Crystal record: Ir2PtCoSi4 (Pm)

Ir2PtCoSi4 was built from Ir2PtNiSi4 (Pm; itself made from NiSi by substitution) by replacing Ni by Co.

Method
Structure relaxed by PBEsol in the program VASP. Relaxed separately: the machine-learned potential SevenNet-l3i5.

Computing times, on virtual CPUs of a shared server
Method | k-points | One run
PBEsol (VASP) | 7×11×6 | 4.3 min on 1 CPU
r2SCAN (VASP) | 7×11×6 | 4.2 min on 6 CPUs
SevenNet-l3i5 | n/a | under 1 s on 1 CPU
One run is the wall time to compute the 8-atom cell from scratch, at fixed geometry with those k-points, plus any analysis of its bands, orbitals and charges, which differs between methods.

The density of states is a broadened average over interpolated bands, and can be 20% or more from the value at the Fermi level itself. The properties listed below are for a state with no moment on Co.

Properties
Formation energy (eV/atom): PBEsol gives −0.722, SevenNet-l3i5 gives −0.643
Volume per atom (Å³): PBEsol gives 13.69, SevenNet-l3i5 gives 14.13
Bulk modulus (GPa): SevenNet-l3i5 gives 169
Density of states at E_F (states/eV per atom): PBEsol gives 0.26

It has no band gap in PBEsol.

Stability
At 0 K, SevenNet-l3i5 finds no imaginary vibration in a supercell of 32 atoms.

Structure
The crystal is monoclinic, Pm (No. 6), with a = 5.375 Å, b = 3.350 Å, c = 6.083 Å, β = 90.1°. Its sites are Si 1b (0.177, 1/2, 0.587), 1a (0.821, 0, 0.439), 1b (0.685, 1/2, 0.922), 1a (0.322, 0, 0.063); Co 1a (0.996, 0, 0.790); Ir 1a (0.495, 0, 0.703), 1b (0.502, 1/2, 0.302); Pt 1b (0.003, 1/2, 0.193).